Trigonal CdH12TeO9 from first principles

This crystal was modelled from MgH12TeO9 (R3) by replacing Mg by Cd.

VASP relaxed the cell in PBEsol, with PBE PAW potentials (H, O, Cd, Te), a 520 eV cutoff, Gaussian smearing of 0.02 eV. That geometry also served for G0W0@HSE06 (VASP). A copy was also relaxed with the machine-learned potential MACE-MPA-0.

Computing times, on virtual CPUs of a shared Intel Xeon server
Method | k-points | One run
PBEsol (VASP) | 4×4×4 | 2 min on 1 CPU
r2SCAN (VASP) | 4×4×4 | 3.1 min on 1 CPU
TASK (VASP) | 4×4×4 | 6.1 min on 1 CPU
DD-RSH-CAM (VASP) | 2×2×2 | 6.1 min on 1 CPU
HSE06 (VASP) | 3×3×3 | 2.9 min on 16 CPUs
G0W0@HSE06 (VASP) | 2×2×2 | 18 min on 16 CPUs
evGW0@r2SCAN (VASP) | 2×2×2 | 21 min on 16 CPUs
G0W0+BSE (VASP) | 4×4×4 | 17 min on 16 CPUs
MACE-MPA-0 | n/a | 1.1 s on 1 CPU
One run is the wall time to compute the 23-atom cell from scratch, at fixed geometry with those k-points, plus any analysis of its bands, orbitals and charges, which differs between methods. One run of DD-RSH-CAM (VASP) leaves out the run for its permittivity. Semilocal runs correct the energies, forces and stresses of HSE06 (VASP) for a coarse k-mesh, and a single run's time leaves them out. The time of a method with +BSE in its name includes its semilocal bands and screening, but not the run whose gap it borrows.

The G0W0@HSE06 k-mesh misses a band edge, which was reached by a step of 0.23 eV along the PBEsol bands. Spin-orbit coupling is left out of the properties listed below, though the crystal holds Te.

{"space_group": "R3 (No. 146, hexagonal axes)", "abc_angstrom": [9.146, 9.146, 8.697], "angles": [90, 90, 120], "sites": [["H", "9b", 0.4925, 0.1515, 0.0622], ["H", "9b", 0.3955, 0.017, 0.1985], ["H", "9b", 0.3054, 0.1945, 0.1753], ["H", "9b", 0.2065, 0.3088, 0.1871], ["O", "9b", 0.1943, 0.1928, 0.1723], ["O", "9b", 0.1984, 0.0484, 0.5564], ["O", "9b", 0.456, 0.1438, 0.1759], ["Cd", "3a", 0, 0, 0.0049], ["Te", "3a", 0, 0, 0.4445]]}

Property | PBEsol | G0W0@HSE06 | MACE-MPA-0
Band gap (eV) | 4.22 | 7.06 | n/a
Formation energy (eV/atom) | −1.139 | n/a | −1.219
Volume per atom (Å³) | 9.13 | n/a | 9.82
Mean static permittivity | 7.2 | n/a | n/a

In PBEsol the gap is indirect; the valence edge is mainly O p; the conduction edge is mainly Cd s and O s. The self-consistent evGW0@r2SCAN in the program VASP gives a band gap of 6.91 eV. Excitons were added by the Bethe-Salpeter equation (G0W0+BSE, in VASP), on PBEsol bands moved rigidly to the gap of G0W0@HSE06. In tests, such excitons' binding energies lay up to 35% above those of published calculations. The ions are held still. In a polar crystal their screening weakens the real binding, at times severalfold if it is well under 1 eV. The equation's k-mesh and limited bands can put its refractive index 5% off, or 10% near the absorption edge. Too narrow a borrowed gap puts the excitons too low by as much, and an index too high. In G0W0+BSE, the lowest direct exciton's binding energy is 1.60 eV, the lowest bright exciton's energy is 5.62 eV and the mean refractive index at 589 nm is 1.69. The binding energy counts from the smallest direct gap, and that exciton is bright.

At 0 K, PBEsol finds no imaginary vibration at the zone centre.